Relaxed structures: MgZn3O4

In strained MgZn3O4, one Zn atom in 12 (site 2 of 3) was replaced by Li, Al or Ga. All runs used one cell of 32 atoms, in which the atoms and the lattice normal to the strained plane relaxed.

Li substituting for Zn (site 2 of 3) in MgZn3O4 (P3m1), under -2% of biaxial strain in the (0001) plane, 1 in 12, relaxed in PBEsol (VASP):
{"group": "P3m1", "cell": {"a": 6.373, "c": 10.506}, "sites": [["Li", "1c", "2/3", "1/3", 0.2456], ["Mg", "1c", "2/3", "1/3", 0.7532], ["Mg", "3d", 0.167, 0.3341, 0.751], ["O", "1a", 0, 0, 0.3102], ["O", "1a", 0, 0, 0.8101], ["O", "1c", "2/3", "1/3", 0.0603], ["O", "1c", "2/3", "1/3", 0.5649], ["O", "3d", 0.001, 0.5005, 0.8108], ["O", "3d", 0.1666, 0.3333, 0.0614], ["O", "3d", 0.1669, 0.3339, 0.5627], ["O", "3d", 0.5003, 0.0005, 0.3102], ["Zn", "1a", 0, 0, 0.4982], ["Zn", "1a", 0, 0, 0.9972], ["Zn", "3d", 0.1689, 0.3377, 0.2498], ["Zn", "3d", 0.5012, 0.0023, 0.4944], ["Zn", "3d", 0.5023, 0.0045, 0.999]]}

Al substituting for Zn (site 2 of 3) in MgZn3O4 (P3m1), under -2% of biaxial strain in the (0001) plane, 1 in 12, relaxed in PBEsol (VASP):
{"group": "P3m1", "cell": {"a": 6.373, "c": 10.579}, "sites": [["Al", "1c", "2/3", "1/3", 0.2489], ["Mg", "1c", "2/3", "1/3", 0.7495], ["Mg", "3d", 0.1671, 0.3342, 0.7509], ["O", "1a", 0, 0, 0.3137], ["O", "1a", 0, 0, 0.8081], ["O", "1c", "2/3", "1/3", 0.0789], ["O", "1c", "2/3", "1/3", 0.5633], ["O", "3d", 0.1665, 0.333, 0.0608], ["O", "3d", 0.1679, 0.3358, 0.5633], ["O", "3d", 0.5009, 0.0018, 0.8117], ["O", "3d", 0.5126, 0.0251, 0.3059], ["Zn", "1a", 0, 0, 0.5003], ["Zn", "1a", 0, 0, 0.994], ["Zn", "3d", 0.1652, 0.3303, 0.246], ["Zn", "3d", 0.5002, 0.0004, 0.4981], ["Zn", "3d", 0.5003, 0.0007, 0.997]]}

Ga substituting for Zn (site 2 of 3) in MgZn3O4 (P3m1), under -2% of biaxial strain in the (0001) plane, 1 in 12, relaxed in PBEsol (VASP):
{"group": "P3m1", "cell": {"a": 6.373, "c": 10.635}, "sites": [["Ga", "1c", "2/3", "1/3", 0.2485], ["Mg", "1c", "2/3", "1/3", 0.7498], ["Mg", "3d", 0.1667, 0.3335, 0.7507], ["O", "1a", 0, 0, 0.3132], ["O", "1a", 0, 0, 0.8091], ["O", "1c", "2/3", "1/3", 0.071], ["O", "1c", "2/3", "1/3", 0.5642], ["O", "3d", 0.1665, 0.333, 0.0605], ["O", "3d", 0.1671, 0.3341, 0.5645], ["O", "3d", 0.5005, 0.0011, 0.811], ["O", "3d", 0.5062, 0.0123, 0.3096], ["Zn", "1a", 0, 0, 0.4989], ["Zn", "1a", 0, 0, 0.9939], ["Zn", "3d", 0.0004, 0.5002, 0.4998], ["Zn", "3d", 0.0014, 0.5007, 0.9954], ["Zn", "3d", 0.1649, 0.3299, 0.2449]]}
